Relaxed structures: KCuCl2

The outermost plane of K on both faces of a (11-20) film of KCuCl2 was replaced by Na, Rb or Cs. The film has 16 atoms in its cell. They relaxed, at the in-plane lattice that an earlier step gave it.

A (11-20) film of KCuCl2, about 10 Å thick (on the ordered crystal's own axes), relaxed in PBEsol:
16
Lattice="7.5 -0.0001 0 -3.1203 7.7765 0 0 0 20.2564" pbc="T T F"
Cu 3.75 0 6.502
Cl 5.614 0.911 6.451
Cl -1.234 6.866 6.451
K -1.56 3.888 6.789
K 0 0 8.722
Cl 0.275 3.093 9.085
Cu 2.19 3.888 9.095
Cl 4.105 4.684 9.085
Cu 3.75 0 11.161
Cl 5.665 0.795 11.171
Cl -1.285 6.981 11.171
K -1.56 3.888 11.535
K 0 0 13.468
Cl 0.326 2.977 13.805
Cu 2.19 3.888 13.755
Cl 4.053 4.799 13.805

A (11-20) film of KCuCl2, about 10 Å thick (on the ordered crystal's own axes), with Na for the outermost K, relaxed in PBEsol:
16
Lattice="7.5 -0.0001 0 -3.1203 7.7765 0 0 0 20.3522" pbc="T T F"
Cl 5.401 1.268 6.809
Cl -1.021 6.508 6.809
Cu 3.75 0 6.861
Na -1.56 3.888 7.355
K 0 0 8.698
Cl 0.277 3.081 9.18
Cu 2.19 3.888 9.18
Cl 4.102 4.696 9.18
Cu 3.75 0 11.173
Cl 5.662 0.807 11.172
Cl -1.283 6.969 11.172
K -1.56 3.888 11.655
Na 0 0 12.998
Cl 0.539 2.62 13.544
Cu 2.19 3.888 13.491
Cl 3.841 5.157 13.544

A (11-20) film of KCuCl2, about 10 Å thick (on the ordered crystal's own axes), with Rb for the outermost K, relaxed in PBEsol:
16
Lattice="7.5 -0.0001 0 -3.1203 7.7765 0 0 0 20.3522" pbc="T T F"
Cl 5.683 0.746 6.417
Cl -1.303 7.03 6.417
Cu 3.75 0 6.472
Rb -1.56 3.888 6.623
K 0 0 8.801
Cl 0.273 3.099 9.109
Cu 2.19 3.888 9.122
Cl 4.107 4.677 9.109
Cu 3.75 0 11.23
Cl 5.667 0.789 11.243
Cl -1.287 6.988 11.243
K -1.56 3.888 11.551
Rb 0 0 13.73
Cl 0.257 3.142 13.935
Cu 2.19 3.888 13.88
Cl 4.122 4.635 13.935

A (11-20) film of KCuCl2, about 10 Å thick (on the ordered crystal's own axes), with Cs for the outermost K, relaxed in PBEsol:
16
Lattice="7.5 -0.0001 0 -3.1203 7.7765 0 0 0 20.3522" pbc="T T F"
Cu 3.75 0 6.42
Cl 5.741 0.561 6.359
Cs -1.56 3.888 6.38
Cl -1.362 7.216 6.359
K 0 0 8.836
Cl 0.269 3.109 9.079
Cu 2.19 3.888 9.095
Cl 4.111 4.668 9.079
Cu 3.75 0 11.257
Cl 5.671 0.779 11.273
Cl -1.291 6.997 11.273
K -1.56 3.888 11.516
Cu 2.19 3.888 13.933
Cs 0 0 13.972
Cl 0.199 3.327 13.993
Cl 4.181 4.449 13.993
